Relaxed structures: LaScPd2

Films of LaScPd2 with (110) faces were cut to different thicknesses. Each has the bulk's composition, and bare surfaces. Indices refer to the conventional cell of the ordered crystal (P4/mmm). The in-plane lattice was held at the bulk's, and all atoms relaxed.

LaScPd2 (P4/mmm), relaxed in r2SCAN:
{"group": "P4/mmm", "cell": {"a": 3.422, "c": 7.169}, "sites": [["La", "1a", 0, 0, 0], ["Pd", "2h", 0.5, 0.5, 0.2939], ["Sc", "1b", 0, 0, 0.5]]}

LaScPd2 (P4/mmm), relaxed in PBEsol:
{"group": "P4/mmm", "cell": {"a": 3.376, "c": 7.109}, "sites": [["La", "1a", 0, 0, 0], ["Pd", "2h", 0.5, 0.5, 0.2927], ["Sc", "1b", 0, 0, 0.5]]}

LaScPd2 (P4/mmm), relaxed in r2SCAN+SOC:
{"group": "P4/mmm", "cell": {"a": 3.422, "c": 7.168}, "sites": [["La", "1a", 0, 0, 0], ["Pd", "2h", 0.5, 0.5, 0.2937], ["Sc", "1b", 0, 0, 0.5]]}

The (110) surface of LaScPd2 (P4/mmm), 4.8 Å film, relaxed in r2SCAN:
8
Lattice="7.1686 0 0 0 4.8401 0 0 0 15.387" pbc="T T F"
La 0 2.42 6.27
Sc 3.584 2.42 6.541
Pd 1.978 0 6.816
Pd 5.191 0 6.816
Pd 1.978 2.42 8.571
Pd 5.191 2.42 8.571
Sc 3.584 0 8.846
La 0 0 9.117

The (110) surface of LaScPd2 (P4/mmm), 4.8 Å film, relaxed in PBEsol:
8
Lattice="7.1093 0 0 0 4.7741 0 0 0 15.387" pbc="T T F"
La 0 2.387 6.283
Sc 3.555 2.387 6.537
Pd 1.945 0 6.831
Pd 5.164 0 6.831
Pd 1.945 2.387 8.556
Pd 5.164 2.387 8.556
Sc 3.555 0 8.85
La 0 0 9.104

The (110) surface of LaScPd2 (P4/mmm), 4.8 Å film, relaxed in r2SCAN+SOC:
8
Lattice="7.1679 0 0 0 4.84 0 0 0 15.387" pbc="T T F"
La 0 2.42 6.27
Sc 3.584 2.42 6.54
Pd 1.978 0 6.817
Pd 5.19 0 6.817
Pd 1.978 2.42 8.57
Pd 5.19 2.42 8.57
Sc 3.584 0 8.847
La 0 0 9.117

The (110) surface of LaScPd2 (P4/mmm), 7.2 Å film, relaxed in r2SCAN:
12
Lattice="7.1686 0 0 0 4.8401 0 0 0 17.774" pbc="T T F"
La 0 2.42 6.172
Sc 3.584 2.42 6.624
Pd 2.039 0 6.695
Pd 5.13 0 6.695
La 0 0 8.887
Sc 3.584 0 8.887
Pd 2.017 2.42 8.887
Pd 5.152 2.42 8.887
Pd 2.039 0 11.079
Pd 5.13 0 11.079
Sc 3.584 2.42 11.15
La 0 2.42 11.602

The (110) surface of LaScPd2 (P4/mmm), 7.2 Å film, relaxed in PBEsol:
12
Lattice="7.1093 0 0 0 4.7741 0 0 0 17.774" pbc="T T F"
La 0 2.387 6.22
Sc 3.555 2.387 6.627
Pd 2.007 0 6.72
Pd 5.103 0 6.72
La 0 0 8.887
Sc 3.555 0 8.887
Pd 1.992 2.387 8.887
Pd 5.117 2.387 8.887
Pd 2.007 0 11.054
Pd 5.103 0 11.054
Sc 3.555 2.387 11.147
La 0 2.387 11.554

The (110) surface of LaScPd2 (P4/mmm), 7.2 Å film, relaxed in r2SCAN+SOC:
12
Lattice="7.1679 0 0 0 4.84 0 0 0 17.774" pbc="T T F"
La 0 2.42 6.172
Sc 3.584 2.42 6.624
Pd 2.038 0 6.696
Pd 5.13 0 6.696
La 0 0 8.887
Sc 3.584 0 8.887
Pd 2.017 2.42 8.887
Pd 5.151 2.42 8.887
Pd 2.038 0 11.078
Pd 5.13 0 11.078
Sc 3.584 2.42 11.151
La 0 2.42 11.602

The (110) surface of LaScPd2 (P4/mmm), 9.5 Å film, relaxed in r2SCAN:
16
Lattice="7.1686 0 0 0 4.8401 0 0 0 20.1611" pbc="T T F"
La 0 2.42 6.151
Sc 3.584 2.42 6.562
Pd 2.035 0 6.744
Pd 5.133 0 6.744
Pd 2.054 2.42 8.726
Pd 5.114 2.42 8.726
La 0 0 8.896
Sc 3.584 0 8.965
Sc 3.584 2.42 11.196
La 0 2.42 11.265
Pd 2.054 0 11.435
Pd 5.114 0 11.435
Pd 2.035 2.42 13.417
Pd 5.133 2.42 13.417
Sc 3.584 0 13.599
La 0 0 14.01

The (110) surface of LaScPd2 (P4/mmm), 9.5 Å film, relaxed in PBEsol:
16
Lattice="7.1093 0 0 0 4.7741 0 0 0 20.1611" pbc="T T F"
La 0 2.387 6.248
Sc 3.555 2.387 6.549
Pd 2.001 0 6.798
Pd 5.108 0 6.798
Pd 2.042 2.387 8.702
Pd 5.067 2.387 8.702
La 0 0 8.995
Sc 3.555 0 8.986
La 0 2.387 11.166
Sc 3.555 2.387 11.175
Pd 2.042 0 11.46
Pd 5.067 0 11.46
Pd 2.001 2.387 13.363
Pd 5.108 2.387 13.363
Sc 3.555 0 13.612
La 0 0 13.913

The (110) surface of LaScPd2 (P4/mmm), 9.5 Å film, relaxed in r2SCAN+SOC:
16
Lattice="7.1679 0 0 0 4.84 0 0 0 20.1611" pbc="T T F"
La 0 2.42 6.152
Sc 3.584 2.42 6.559
Pd 2.036 0 6.743
Pd 5.132 0 6.743
Pd 2.054 2.42 8.722
Pd 5.114 2.42 8.722
La 0 0 8.896
Sc 3.584 0 8.965
Sc 3.584 2.42 11.196
La 0 2.42 11.265
Pd 2.054 0 11.439
Pd 5.114 0 11.439
Pd 2.036 2.42 13.418
Pd 5.132 2.42 13.418
Sc 3.584 0 13.602
La 0 0 14.009

The (110) surface of LaScPd2 (P4/mmm), 11.9 Å film, relaxed in r2SCAN:
20
Lattice="7.1686 0 0 0 4.8401 0 0 0 22.5481" pbc="T T F"
La 0 2.42 6.119
Sc 3.584 2.42 6.564
Pd 2.045 0 6.694
Pd 5.124 0 6.694
Pd 2.048 2.42 8.735
Pd 5.121 2.42 8.735
La 0 0 8.817
Sc 3.584 0 8.93
Pd 2.087 0 11.274
Pd 5.081 0 11.274
La 0 2.42 11.274
Sc 3.584 2.42 11.274
Sc 3.584 0 13.618
La 0 0 13.731
Pd 2.048 2.42 13.813
Pd 5.121 2.42 13.813
Pd 2.045 0 15.855
Pd 5.124 0 15.855
Sc 3.584 2.42 15.984
La 0 2.42 16.429

The (110) surface of LaScPd2 (P4/mmm), 11.9 Å film, relaxed in PBEsol:
20
Lattice="7.1093 0 0 0 4.7741 0 0 0 22.5481" pbc="T T F"
La 0 2.387 6.236
Sc 3.555 2.387 6.574
Pd 2.006 0 6.761
Pd 5.104 0 6.761
Pd 2.029 2.387 8.737
Pd 5.08 2.387 8.737
La 0 0 8.927
Sc 3.555 0 8.948
Pd 2.081 0 11.274
Pd 5.028 0 11.274
La 0 2.387 11.274
Sc 3.555 2.387 11.274
La 0 0 13.621
Sc 3.555 0 13.6
Pd 2.029 2.387 13.811
Pd 5.08 2.387 13.811
Pd 2.006 0 15.787
Pd 5.104 0 15.787
Sc 3.555 2.387 15.974
La 0 2.387 16.312

The (110) surface of LaScPd2 (P4/mmm), 11.9 Å film, relaxed in r2SCAN+SOC:
20
Lattice="7.1679 0 0 0 4.84 0 0 0 22.5481" pbc="T T F"
La 0 2.42 6.12
Sc 3.584 2.42 6.563
Pd 2.045 0 6.694
Pd 5.123 0 6.694
Pd 2.048 2.42 8.738
Pd 5.12 2.42 8.738
La 0 0 8.817
Sc 3.584 0 8.93
Pd 2.086 0 11.274
Pd 5.082 0 11.274
La 0 2.42 11.274
Sc 3.584 2.42 11.274
Sc 3.584 0 13.618
La 0 0 13.731
Pd 2.048 2.42 13.81
Pd 5.12 2.42 13.81
Pd 2.045 0 15.854
Pd 5.123 0 15.854
Sc 3.584 2.42 15.985
La 0 2.42 16.428
